Relaxed structures: SrTiIr

In SrTiIr, one Ti atom in 8 was replaced by V, Zr or Mo. All runs used one cell of 24 atoms, in which the atoms and the lattice relaxed.

SrTiIr (P4/nmm), relaxed in r2SCAN (VASP):
{"group": "P4/nmm", "origin": 2, "cell": {"a": 4.272, "c": 8.465}, "sites": [["Ir", "2c", 0.25, 0.25, 0.8405], ["Sr", "2c", 0.25, 0.25, 0.3301], ["Ti", "2a", 0.25, 0.75, 0]]}

SrTiIr (P4/nmm), relaxed in PBEsol (Quantum ESPRESSO):
{"group": "P4/nmm", "origin": 2, "cell": {"a": 4.285, "c": 7.901}, "sites": [["Ir", "2c", 0.25, 0.25, 0.8341], ["Sr", "2c", 0.25, 0.25, 0.3384], ["Ti", "2a", 0.25, 0.75, 0]]}

V substituting for Ti in SrTiIr (P4/nmm), 1 in 8, relaxed in r2SCAN (VASP):
{"group": "I-4m2", "cell": {"a": 8.596, "c": 16.446}, "sites": [["Ir", "8i", 0, 0.2425, 0.0788], ["Ir", "8i", 0, 0.2513, 0.5803], ["Sr", "8i", 0, 0.2495, 0.333], ["Sr", "8i", 0, 0.2496, 0.8349], ["Ti", "2b", 0, 0, 0.5], ["Ti", "4f", 0, 0.5, 0.0027], ["Ti", "8g", 0.2497, 0.2497, 0], ["V", "2a", 0, 0, 0]]}

V substituting for Ti in SrTiIr (P4/nmm), 1 in 8, relaxed in PBEsol (Quantum ESPRESSO):
{"group": "I-4m2", "cell": {"a": 8.592, "c": 15.573}, "sites": [["Ir", "8i", 0, 0.2433, 0.0812], ["Ir", "8i", 0, 0.2507, 0.5832], ["Sr", "8i", 0, 0.2495, 0.8315], ["Sr", "8i", 0, 0.2495, 0.3296], ["Ti", "2b", 0, 0, 0.5], ["Ti", "4f", 0, 0.5, 0.0019], ["Ti", "8g", 0.2499, 0.2499, 0], ["V", "2a", 0, 0, 0]]}

Zr substituting for Ti in SrTiIr (P4/nmm), 1 in 8, relaxed in r2SCAN (VASP):
{"group": "I-4m2", "cell": {"a": 8.635, "c": 16.619}, "sites": [["Ir", "8i", 0, 0.2462, 0.5824], ["Ir", "8i", 0, 0.2612, 0.0804], ["Sr", "8i", 0, 0.2505, 0.831], ["Sr", "8i", 0, 0.2519, 0.3344], ["Ti", "2b", 0, 0, 0.5], ["Ti", "4f", 0, 0.5, 0.5054], ["Ti", "8g", 0.2467, 0.2467, 0.5], ["Zr", "2a", 0, 0, 0]]}

Zr substituting for Ti in SrTiIr (P4/nmm), 1 in 8, relaxed in PBEsol (Quantum ESPRESSO):
{"group": "I-4m2", "cell": {"a": 8.664, "c": 15.529}, "sites": [["Ir", "8i", 0, 0.2471, 0.5851], ["Ir", "8i", 0, 0.2605, 0.0838], ["Sr", "8i", 0, 0.2509, 0.8269], ["Sr", "8i", 0, 0.2519, 0.3302], ["Ti", "2b", 0, 0, 0.5], ["Ti", "4f", 0, 0.5, 0.5048], ["Ti", "8g", 0.2471, 0.2471, 0.5], ["Zr", "2a", 0, 0, 0]]}

Mo substituting for Ti in SrTiIr (P4/nmm), 1 in 8, relaxed in r2SCAN (VASP):
{"group": "I-4m2", "cell": {"a": 8.701, "c": 15.906}, "sites": [["Ir", "8i", 0, 0.2473, 0.0793], ["Ir", "8i", 0, 0.2494, 0.5826], ["Mo", "2a", 0, 0, 0], ["Sr", "8i", 0, 0.25, 0.8321], ["Sr", "8i", 0, 0.2507, 0.3304], ["Ti", "2b", 0, 0, 0.5], ["Ti", "4f", 0, 0.5, 0.0009], ["Ti", "8g", 0.2478, 0.2478, 0.5]]}

Mo substituting for Ti in SrTiIr (P4/nmm), 1 in 8, relaxed in PBEsol (Quantum ESPRESSO):
{"group": "I-4m2", "cell": {"a": 8.683, "c": 15.2}, "sites": [["Ir", "8i", 0, 0.2479, 0.0814], ["Ir", "8i", 0, 0.2492, 0.5847], ["Mo", "2a", 0, 0, 0], ["Sr", "8i", 0, 0.2502, 0.8296], ["Sr", "8i", 0, 0.2504, 0.3276], ["Ti", "2b", 0, 0, 0.5], ["Ti", "4f", 0, 0.5, 0.0003], ["Ti", "8g", 0.2478, 0.2478, 0.5]]}
